Relaxed structures: GaAl2N3

The Al and Ga atoms of GaAl2N3 were arranged in different patterns on the sites that they share. All patterns used one cell of 12 atoms with 6 of these sites, and the atoms and the lattice relaxed.

GaAl2N3 (Cm), Cm order with 39% unlike pairs, relaxed in PBE (VASP):
{"group": "Cm", "cell": {"a": 11.569, "b": 3.158, "c": 7.477, "beta": 104.84}, "sites": [["Al", "2a", 0.1105, 0, 0.2191], ["Al", "2a", 0.2221, 0.5, 0.9473], ["Al", "2a", 0.3893, 0, 0.2741], ["Al", "2a", 0.4436, 0, 0.892], ["Ga", "2a", 0.0559, 0, 0.612], ["Ga", "2a", 0.2794, 0.5, 0.5548], ["N", "2a", 0.016, 0.5, 0.1511], ["N", "2a", 0.0706, 0.5, 0.7713], ["N", "2a", 0.1808, 0, 0.4777], ["N", "2a", 0.2377, 0, 0.0958], ["N", "2a", 0.3495, 0.5, 0.825], ["N", "2a", 0.4047, 0.5, 0.4198]]}

GaAl2N3 (Cm), Cm order with 50% unlike pairs, relaxed in PBE (VASP):
{"group": "Cm", "cell": {"a": 11.575, "b": 3.158, "c": 7.475, "beta": 104.87}, "sites": [["Al", "2a", 0.2244, 0.5, 0.9506], ["Al", "2a", 0.2802, 0.5, 0.5636], ["Al", "2a", 0.3886, 0, 0.2846], ["Al", "2a", 0.443, 0, 0.8963], ["Ga", "2a", 0.0564, 0, 0.6194], ["Ga", "2a", 0.1124, 0, 0.2271], ["N", "2a", 0.0112, 0.5, 0.1562], ["N", "2a", 0.0717, 0.5, 0.7789], ["N", "2a", 0.1879, 0, 0.495], ["N", "2a", 0.2419, 0, 0.0978], ["N", "2a", 0.3493, 0.5, 0.8239], ["N", "2a", 0.4016, 0.5, 0.4317]]}

GaAl2N3 (Cm), Cm order with 44% unlike pairs, relaxed in PBE (VASP):
{"group": "Cm", "cell": {"a": 11.577, "b": 3.157, "c": 7.477, "beta": 104.85}, "sites": [["Al", "2a", 0.1131, 0, 0.2274], ["Al", "2a", 0.2228, 0.5, 0.9515], ["Al", "2a", 0.2781, 0.5, 0.5642], ["Al", "2a", 0.4439, 0, 0.8964], ["Ga", "2a", 0.0574, 0, 0.6193], ["Ga", "2a", 0.3898, 0, 0.2831], ["N", "2a", 0.0198, 0.5, 0.1556], ["N", "2a", 0.0717, 0.5, 0.7773], ["N", "2a", 0.1857, 0, 0.4879], ["N", "2a", 0.2355, 0, 0.097], ["N", "2a", 0.3486, 0.5, 0.8259], ["N", "2a", 0.4022, 0.5, 0.4396]]}
